Tetragonal SrGa2Se4 from first principles

This crystal was modelled from CaAl2Se4 (I422) by replacing Al by In, then replacing Ca by Sr, then replacing In by Ga.

Structure relaxed by r2SCAN in our DFT code. Also run on that structure: the hybrid HSE06 (VASP) and PBEsol+SOC (VASP). Relaxed separately: PBEsol (our DFT code).

Computing times, on virtual CPUs of a shared AMD EPYC server
Method | k-points | One run
r2SCAN (our DFT code) | 5×5×5 | 51 s on 1 CPU
PBEsol (our DFT code) | 5×5×5 | 27 s on 1 CPU
PBEsol+SOC (VASP) | 5×5×5 | not given
r2SCAN+D4 (our DFT code) | 5×5×5 | 30 s on 1 CPU
HSE06 (VASP) | 3×3×3 | not given
HSE06+BSE (VASP) | 5×5×5 | not given
One run is the wall time to compute the 7-atom cell from scratch, at fixed geometry with those k-points, plus any analysis of its bands, orbitals and charges, which differs between methods. The time of a method with +BSE in its name includes its semilocal bands and screening, but not the run whose gap it borrows.

Property | Method and value
Band gap (eV) | r2SCAN gives 2.22, HSE06 gives 2.81, PBEsol gives 1.69, PBEsol+SOC gives 1.72
Formation energy (eV/atom) | r2SCAN gives −1.221, PBEsol gives −1.033
Volume per atom (Å³) | r2SCAN gives 27.07, PBEsol gives 25.89
Mean static permittivity | r2SCAN gives 10.7, PBEsol gives 11.9
Bulk modulus (GPa) | PBEsol gives 34
Harmonic-mean electron mass (m_e) | r2SCAN gives 0.343, PBEsol gives 0.308
Harmonic-mean hole mass (m_e) | r2SCAN gives 0.72, PBEsol gives 0.67
Long-wavelength refractive index | r2SCAN gives 2.40, PBEsol gives 2.64
Shear modulus (GPa) | PBEsol gives 21
Debye temperature from elasticity (K) | PBEsol gives 229

In r2SCAN the gap is indirect; the valence edge is mainly Se p; the conduction edge is mainly Ga s and Se p. Excitons were added by the Bethe-Salpeter equation (HSE06+BSE, in VASP), on r2SCAN bands moved rigidly to the gap of HSE06. The equation's k-mesh and limited bands can put its refractive index 5% off, or 10% near the absorption edge. HSE06's gap is often 1 to 3 eV too narrow in a wide-gap crystal, and about 1 eV in a thin film, which puts the excitons too low by as much, and an index up to 15% too high. In HSE06+BSE, the mean refractive index at 589 nm is 2.73.

At 0 K, r2SCAN finds no imaginary vibration at the zone centre.

The crystal is tetragonal (I422). Its primitive cell in fractional coordinates:
a, b, c = 6.331, 6.331, 6.331 Å; α, β, γ = 104.09°, 104.09°, 120.88°
Ga 0.5 0 0.5
Ga 0 0.5 0.5
Sr 0 0 0
Se 0.918 0.418 0.8359
Se 0.418 0.582 0.5
Se 0.582 0.082 0.1641
Se 0.082 0.918 0.5

Sr has 8 Se at 3.29 Å; Ga has 4 Se at 2.42 Å.